Relaxed structures: Ag5Cl4Br

Biaxial strain was applied to Ag5Cl4Br in the (001) plane. Positive strain is tensile. Indices refer to the conventional cell of the ordered crystal (C2/m). On the cubic axes of the simpler crystal in which Cl and Br aren't told apart, (001) is of the type {311}. The atoms and the rest of the lattice relaxed, so that the only stress is the imposed one.

Ag5Cl4Br (C2/m), -3% biaxial strain in the (001) plane, relaxed in PBEsol (VASP):
{"group": "C2/m", "cell": {"a": 12.474, "b": 3.776, "c": 9.972, "beta": 119.82}, "sites": [["Ag", "2a", 0, 0, 0], ["Ag", "4i", 0.107, 0.5, 0.398], ["Ag", "4i", 0.2001, 0, 0.8052], ["Br", "2c", 0, 0, 0.5], ["Cl", "4i", 0.1006, 0.5, 0.9036], ["Cl", "4i", 0.1983, 0, 0.2943]]}

Ag5Cl4Br (C2/m), -1.5% biaxial strain in the (001) plane, relaxed in PBEsol (VASP):
{"group": "C2/m", "cell": {"a": 12.663, "b": 3.835, "c": 9.732, "beta": 119.56}, "sites": [["Ag", "2a", 0, 0, 0], ["Ag", "4i", 0.1056, 0.5, 0.3965], ["Ag", "4i", 0.2007, 0, 0.8056], ["Br", "2c", 0, 0, 0.5], ["Cl", "4i", 0.1009, 0.5, 0.9043], ["Cl", "4i", 0.1986, 0, 0.2954]]}

Ag5Cl4Br (C2/m), +1.5% biaxial strain in the (001) plane, relaxed in PBEsol (VASP):
{"group": "C2/m", "cell": {"a": 13.048, "b": 3.951, "c": 9.284, "beta": 119.4}, "sites": [["Ag", "2a", 0, 0, 0], ["Ag", "4i", 0.1041, 0.5, 0.3945], ["Ag", "4i", 0.2015, 0, 0.8061], ["Br", "2c", 0, 0, 0.5], ["Cl", "4i", 0.1009, 0.5, 0.9052], ["Cl", "4i", 0.1991, 0, 0.2973]]}

Ag5Cl4Br (C2/m), +3% biaxial strain in the (001) plane, relaxed in PBEsol (VASP):
{"group": "C2/m", "cell": {"a": 13.243, "b": 4.01, "c": 9.094, "beta": 119.59}, "sites": [["Ag", "2a", 0, 0, 0], ["Ag", "4i", 0.1037, 0.5, 0.394], ["Ag", "4i", 0.202, 0, 0.8066], ["Br", "2c", 0, 0, 0.5], ["Cl", "4i", 0.1008, 0.5, 0.9054], ["Cl", "4i", 0.1989, 0, 0.298]]}

Ag5Cl4Br (C2/m), +3% biaxial strain in the (001) plane, other dimensions held, relaxed in PBEsol (VASP):
{"group": "C2/m", "cell": {"a": 13.24, "b": 4.01, "c": 9.569, "beta": 120.13}, "sites": [["Ag", "2a", 0, 0, 0], ["Ag", "4i", 0.1037, 0.5, 0.3947], ["Ag", "4i", 0.2017, 0, 0.8056], ["Br", "2c", 0, 0, 0.5], ["Cl", "4i", 0.1025, 0.5, 0.9068], ["Cl", "4i", 0.1965, 0, 0.2975]]}
